ScInGaAl (Pmmm)

ScInGaAl was modelled from ScZnGaAl (Pmmm) by replacing Zn by In.

Method
r2SCAN: meta-GGA DFT (our DFT code), gave the structure
HSE06: hybrid DFT (our DFT code), relaxed for itself
PBEsol: plane-wave DFT (our DFT code), relaxed for itself
RPA@r2SCAN: random-phase approximation (VASP), at the r2SCAN geometry

Computing times, on virtual CPUs of a shared Intel Xeon server
Method | k-points | One run
r2SCAN (our DFT code) | 9×9×9 | 69 s on 1 CPU
PBEsol (our DFT code) | 9×9×9 | 38 s on 1 CPU
MS-PBEl (VASP) | 9×9×9 | not given
r2SCAN+SOC (our DFT code) | 9×9×9 | 2.4 min on 1 CPU
HSE06 (our DFT code) | 7×7×7 | 93 s on 2 CPUs
RPA@r2SCAN (VASP) | n/a | not given
One run is the wall time to compute the 4-atom cell from scratch, at fixed geometry with those k-points, plus any analysis of its bands, orbitals and charges, which differs between methods. The RPA's time for a cell covers about twenty starts of its program, on the primitive cell and several k-meshes, which count as one run.

The RPA's numerical error is about 5 meV per atom in a crystal with a clear gap and 15 in one without, or at times three times that, so it doesn't resolve smaller differences. HSE06 tends to make a metal's bands too wide and its moments too large, so a GGA is often nearer to measurement. The density of states is a broadened average over interpolated bands, and can be 20% or more from the value at the Fermi level itself.

Properties
Property | r2SCAN | HSE06 | PBEsol | RPA@r2SCAN
Formation energy (eV/atom) | −0.421 | −0.416 | −0.422 | −0.380
Volume per atom (Å³) | 18.81 | 18.95 | 18.46 | n/a
Bulk modulus (GPa) | n/a | 76 | 79 | n/a
Density of states at E_F (states/eV per atom) | 0.40 | 0.38 | 0.43 | n/a
Shear modulus (GPa) | n/a | 41 | 43 | n/a
Debye temperature from elasticity (K) | n/a | 334 | 342 | n/a
Highest phonon at Γ (cm⁻¹) | 286 | 284 | 284 | n/a

It has no band gap in r2SCAN. It has none in HSE06 either. The machine-learned potential SevenNet-l3i5 disagrees on the shear modulus, giving 23 GPa.

Stability
At 0 K, r2SCAN finds no imaginary vibration at the zone centre, though the machine-learned potential SevenNet-l3i5 finds it unstable, with imaginary vibration in a supercell of 32 atoms (down to 28i cm⁻¹).

Structure
The crystal is orthorhombic (Pmmm). Its primitive cell in extended XYZ format, in Å:
4
Lattice="4.2122 0 0 0 4.1719 0 0 0 4.2826" pbc="T T T"
Al 0 2.086 2.141
Sc 0 0 0
In 2.106 0 2.141
Ga 2.106 2.086 0